Relaxed structures from a DFT study of 2H-MoS2 (P63/mmc) with Nb on 4.17% of the Mo sites (7.7×10²⁰ cm⁻³); bulk layered crystal, periodic array of neutral dopants, at the undoped r2SCAN+rVV10 lattice

They can include metastable forms, forms that only their symmetry keeps from distorting, and reference structures, such as a clean host or a free molecule. Many lattices were held, and may come from another functional.

A doped cell (23 Mo, 1 Nb and 48 S atoms), relaxed in r2SCAN+rVV10 on the undoped crystal's lattice:
72
Lattice="0 10.9923 0 -9.5196 5.4962 0 0 0 12.4361" pbc="T T T"
S -7.89 6.386 1.536
S -9.514 9.194 1.536
S -1.614 11.882 1.536
S -3.16 3.654 1.557
S -4.741 6.4 1.552
S -1.58 6.418 1.552
S -3.176 9.149 1.552
S -6.346 9.152 1.556
S -7.926 11.914 1.552
S -4.763 11.897 1.552
S -6.328 14.643 1.552
S -9.512 14.657 1.556
Mo -4.744 4.57 3.108
Mo -1.583 4.592 3.108
Nb -9.512 7.322 3.106
Mo -6.322 7.315 3.107
Mo -3.166 7.323 3.108
Mo -7.924 10.089 3.107
Mo -4.761 10.066 3.108
Mo -1.593 10.06 3.108
Mo -9.512 12.828 3.108
Mo -6.339 12.818 3.108
Mo -3.183 12.811 3.108
Mo -7.91 15.555 3.108
S -3.16 3.654 4.66
S -7.892 6.387 4.678
S -4.742 6.401 4.663
S -1.58 6.418 4.664
S -3.176 9.149 4.664
S -9.513 9.193 4.678
S -6.346 9.151 4.658
S -7.926 11.914 4.664
S -4.763 11.896 4.665
S -1.613 11.883 4.679
S -6.329 14.644 4.664
S -9.512 14.658 4.659
S -3.173 1.832 7.768
S 0 1.832 7.767
S -7.933 4.581 7.768
S -4.76 4.58 7.768
S -1.587 4.58 7.768
S -6.347 7.328 7.768
S -3.173 7.328 7.768
S 0 7.328 7.768
S -7.933 10.076 7.768
S -4.76 10.077 7.768
S -1.587 10.077 7.768
S -6.346 12.825 7.768
Mo -1.587 0.916 9.325
Mo -6.347 3.664 9.326
Mo -3.173 3.664 9.325
Mo 0 3.664 9.325
Mo -7.933 6.412 9.326
Mo -4.76 6.412 9.326
Mo -1.587 6.412 9.325
Mo -6.346 9.161 9.326
Mo -3.173 9.161 9.325
Mo 0 9.16 9.326
Mo -7.933 11.908 9.325
Mo -4.76 11.909 9.325
S -3.173 1.832 10.883
S 0 1.832 10.884
S -7.933 4.58 10.883
S -4.76 4.58 10.883
S -1.587 4.58 10.883
S -6.347 7.329 10.883
S -3.173 7.328 10.883
S 0 7.328 10.883
S -7.933 10.077 10.883
S -4.76 10.077 10.883
S -1.587 10.077 10.883
S -6.346 12.824 10.883
